Relaxed structures: PdSeS

Films of PdSeS with (010) faces were cut to different thicknesses. Each has the bulk's composition, and bare surfaces. Indices refer to the conventional cell of the ordered crystal (Pca21). The in-plane lattice was held at the bulk's, and all atoms relaxed.

PdSeS (Pca21), relaxed in PBEsol:
{"group": "Pca2_1", "cell": {"a": 7.435, "b": 5.715, "c": 5.621}, "sites": [["Pd", "4a", 0.0038, 0.2586, 0.5051], ["S", "4a", 0.0852, 0.6333, 0.3873], ["Se", "4a", 0.0946, 0.1348, 0.1076]]}

The (010) surface of PdSeS (Pca21), 5.9 Å film, relaxed in PBEsol:
12
Lattice="5.6208 0 0 0 7.435 0 0 0 17.2555" pbc="T T F"
Se 0.716 0.942 6.381
Se 3.527 2.775 6.381
Pd 2.829 0.731 7.487
Pd 0.019 2.986 7.487
S 2.075 3.923 7.698
S 4.886 7.23 7.698
S 2.075 0.205 9.558
S 4.886 3.512 9.558
Pd 2.829 4.449 9.769
Pd 0.019 6.704 9.769
Se 0.716 4.66 10.874
Se 3.527 6.493 10.874

The (010) surface of PdSeS (Pca21), 11.7 Å film, relaxed in PBEsol:
24
Lattice="5.6208 0 0 0 7.435 0 0 0 23.1083" pbc="T T F"
Se 0.733 0.903 6.4
Se 3.543 2.815 6.4
Pd 2.894 0.659 7.375
Pd 0.083 3.058 7.375
S 2.153 3.973 7.8
S 4.963 7.179 7.8
S 2.11 0.542 9.506
S 4.92 3.175 9.506
Pd 2.788 3.81 10.037
Pd 5.598 7.342 10.037
Se 0.565 4.459 10.822
Se 3.375 6.693 10.822
Se 0.565 0.742 12.286
Se 3.375 2.976 12.286
Pd 2.788 0.093 13.071
Pd 5.598 3.625 13.071
S 2.11 4.26 13.602
S 4.92 6.893 13.602
S 2.153 0.256 15.309
S 4.963 3.462 15.309
Pd 2.894 4.377 15.733
Pd 0.083 6.776 15.733
Se 0.733 4.62 16.709
Se 3.543 6.533 16.709

The (010) surface of PdSeS (Pca21), 17.6 Å film, relaxed in PBEsol:
36
Lattice="5.6208 0 0 0 7.435 0 0 0 28.961" pbc="T T F"
Se 0.758 0.902 6.488
Se 3.568 2.815 6.488
Pd 2.917 0.659 7.472
Pd 0.106 3.059 7.472
S 2.178 3.984 7.867
S 4.988 7.169 7.867
S 2.122 0.54 9.601
S 4.932 3.178 9.601
Pd 2.805 3.868 10.107
Pd 5.616 7.284 10.107
Se 0.576 4.534 10.848
Se 3.386 6.618 10.848
Se 0.569 0.603 12.37
Se 3.379 3.114 12.37
Pd 5.604 3.801 13.1
Pd 2.794 7.351 13.1
S 2.145 4.382 13.757
S 4.955 6.77 13.757
S 2.145 0.665 15.204
S 4.955 3.053 15.204
Pd 5.604 0.084 15.861
Pd 2.794 3.634 15.861
Se 0.569 4.321 16.591
Se 3.379 6.832 16.591
Se 0.576 0.817 18.113
Se 3.386 2.901 18.113
Pd 2.805 0.151 18.854
Pd 5.616 3.567 18.854
S 2.122 4.257 19.36
S 4.932 6.895 19.36
S 2.178 0.266 21.094
S 4.988 3.451 21.094
Pd 2.917 4.376 21.489
Pd 0.106 6.776 21.489
Se 0.758 4.62 22.473
Se 3.568 6.533 22.473
